Crystal record: Na4MgCd (I422)

Na4MgCd was built from Na4MgAu (I422; itself made from Na2Au by substitution) by replacing Au by Cd.

PBEsol: plane-wave DFT (VASP), gave the structure
PET-OMAD-S: machine-learned potential, relaxed for itself

Computing times, on virtual CPUs of a shared server
Method | k-points | One run
PBEsol (VASP) | 8×8×8 | 2.7 min on 1 CPU
MS2 (VASP) | 8×8×8 | 8.6 min on 2 CPUs
PET-OMAD-S | n/a | under 1 s on 1 CPU
One run is the wall time to compute the 6-atom cell from scratch, at fixed geometry with those k-points, plus any analysis of its bands, orbitals and charges, which differs between methods.

The density of states is a broadened average over interpolated bands, and can be 20% or more from the value at the Fermi level itself.

The crystal is tetragonal (I422). Its primitive cell in JSON:
{"lattice_angstrom": [[2.8778, -5.6619, 0.0], [2.8778, 5.6619, 0.0], [-2.8778, 0.0, 5.6619]], "species": ["Na", "Na", "Na", "Na", "Mg", "Cd"], "fractional": [[0.4104, 0.5896, 0.5], [0.5896, 0.0896, 0.1792], [0.0896, 0.9104, 0.5], [0.9104, 0.4104, 0.8208], [0.0, 0.0, 0.0], [0.5, 0.5, 0.0]]}

At 0 K, PET-OMAD-S finds no imaginary vibration in a supercell of 48 atoms. In PBEsol it is unstable against its elements.

Method | Formation energy (eV/atom) | Volume per atom (Å³) | Bulk modulus (GPa) | Density of states at E_F (states/eV per atom)
PBEsol | 0.031 | 30.75 | n/a | 0.46
PET-OMAD-S | 0.023 | 30.69 | 14 | n/a

It has no band gap in PBEsol.